Relaxed structures: KBe4As3

One point defect at a time was put into KBe4As3: Be vacancy; K vacancy; As vacancy (8-fold site). The perfect cell has 32 atoms. Its lattice was held, and the atoms relaxed.

KBe4As3 (P4/mmm), relaxed in r2SCAN-L (VASP):
{"group": "P4/mmm", "cell": {"a": 3.759, "c": 9.826}, "sites": [["As", "1b", 0, 0, 0.5], ["As", "2h", 0.5, 0.5, 0.2236], ["Be", "4i", 0, 0.5, 0.3496], ["K", "1a", 0, 0, 0]]}

A neutral Be vacancy in KBe4As3 (P4/mmm), 32-atom cell, relaxed in r2SCAN (VASP):
{"group": "Imm2", "cell": {"a": 7.534, "b": 7.534, "c": 19.655}, "sites": [["As", "4c", 0.2445, 0, 0.498], ["As", "4c", 0.2477, 0, 0.001], ["As", "4d", 0, 0.2491, 0.637], ["As", "4d", 0, 0.2506, 0.8629], ["As", "4d", 0, 0.2529, 0.1376], ["As", "4d", 0, 0.2544, 0.3639], ["Be", "2a", 0, 0, 0.0781], ["Be", "2a", 0, 0, 0.5725], ["Be", "2a", 0, 0, 0.9237], ["Be", "2b", 0, 0.5, 0.0696], ["Be", "2b", 0, 0.5, 0.4281], ["Be", "2b", 0, 0.5, 0.5747], ["Be", "2b", 0, 0.5, 0.9255], ["Be", "8e", 0.2472, 0.2476, 0.4258], ["Be", "8e", 0.249, 0.2539, 0.0735], ["K", "4c", 0.2483, 0, 0.252], ["K", "4c", 0.2492, 0, 0.7505]]}

A neutral Be vacancy in KBe4As3 (P4/mmm), 32-atom cell, relaxed in PBEsol (VASP):
{"group": "Imm2", "cell": {"a": 7.482, "b": 7.482, "c": 19.498}, "sites": [["As", "4c", 0.2414, 0.5, 0.4972], ["As", "4c", 0.2481, 0.5, 0.0009], ["As", "4d", 0, 0.2463, 0.1387], ["As", "4d", 0, 0.2488, 0.8617], ["As", "4d", 0, 0.2503, 0.3629], ["As", "4d", 0, 0.2506, 0.6386], ["Be", "2a", 0, 0, 0.0687], ["Be", "2a", 0, 0, 0.4262], ["Be", "2a", 0, 0, 0.5746], ["Be", "2a", 0, 0, 0.9266], ["Be", "2b", 0, 0.5, 0.0777], ["Be", "2b", 0, 0.5, 0.5733], ["Be", "2b", 0, 0.5, 0.924], ["Be", "8e", 0.2477, 0.251, 0.4257], ["Be", "8e", 0.2491, 0.245, 0.0737], ["K", "4c", 0.2483, 0.5, 0.2517], ["K", "4c", 0.2499, 0, 0.2515]]}

A neutral Be vacancy in KBe4As3 (P4/mmm), 32-atom cell, relaxed in r2SCAN-L (VASP):
{"group": "Imm2", "cell": {"a": 7.518, "b": 7.518, "c": 19.651}, "sites": [["As", "4c", 0.2442, 0.5, 0.4979], ["As", "4c", 0.2476, 0.5, 0.001], ["As", "4d", 0, 0.2462, 0.3635], ["As", "4d", 0, 0.2469, 0.1382], ["As", "4d", 0, 0.2493, 0.8624], ["As", "4d", 0, 0.2508, 0.6375], ["Be", "2a", 0, 0, 0.0695], ["Be", "2a", 0, 0, 0.4276], ["Be", "2a", 0, 0, 0.5748], ["Be", "2a", 0, 0, 0.9254], ["Be", "2b", 0, 0.5, 0.0785], ["Be", "2b", 0, 0.5, 0.5726], ["Be", "2b", 0, 0.5, 0.9234], ["Be", "8e", 0.2472, 0.2522, 0.4255], ["Be", "8e", 0.2488, 0.2459, 0.0738], ["K", "4c", 0.2484, 0.5, 0.2519], ["K", "4c", 0.2492, 0.5, 0.7506]]}

A neutral K vacancy in KBe4As3 (P4/mmm), 32-atom cell, spin-polarized, relaxed in r2SCAN (VASP):
{"group": "I4/mmm", "cell": {"a": 7.534, "c": 19.655}, "sites": [["As", "4d", 0, 0.5, 0.25], ["As", "4e", 0, 0, 0.2478], ["As", "16m", 0.2485, 0.2485, 0.3881], ["Be", "16n", 0, 0.2475, 0.3241], ["Be", "16n", 0, 0.2508, 0.1735], ["K", "2b", 0, 0, 0.5], ["K", "4c", 0, 0.5, 0]]}

A neutral K vacancy in KBe4As3 (P4/mmm), 32-atom cell, spin-polarized, relaxed in PBEsol (VASP):
{"group": "I4/mmm", "cell": {"a": 7.482, "c": 19.498}, "sites": [["As", "4d", 0, 0.5, 0.25], ["As", "4e", 0, 0, 0.2477], ["As", "16m", 0.2486, 0.2486, 0.3897], ["Be", "16n", 0, 0.2472, 0.3242], ["Be", "16n", 0, 0.2512, 0.1735], ["K", "2b", 0, 0, 0.5], ["K", "4c", 0, 0.5, 0]]}

A neutral As vacancy (8-fold site) in KBe4As3 (P4/mmm), 32-atom cell, spin-polarized, relaxed in r2SCAN (VASP):
{"group": "I4/mmm", "cell": {"a": 7.534, "c": 19.655}, "sites": [["As", "2b", 0, 0, 0.5], ["As", "4c", 0, 0.5, 0], ["As", "16m", 0.2445, 0.2445, 0.1334], ["Be", "16n", 0, 0.2436, 0.0668], ["Be", "16n", 0, 0.2516, 0.4258], ["K", "4d", 0, 0.5, 0.25], ["K", "4e", 0, 0, 0.2509]]}

A neutral As vacancy (8-fold site) in KBe4As3 (P4/mmm), 32-atom cell, spin-polarized, relaxed in PBEsol (VASP):
{"group": "I4/mmm", "cell": {"a": 7.482, "c": 19.498}, "sites": [["As", "2b", 0, 0, 0.5], ["As", "4c", 0, 0.5, 0], ["As", "16m", 0.2436, 0.2436, 0.1344], ["Be", "16n", 0, 0.2407, 0.0659], ["Be", "16n", 0, 0.2517, 0.4256], ["K", "4d", 0, 0.5, 0.25], ["K", "4e", 0, 0, 0.2515]]}
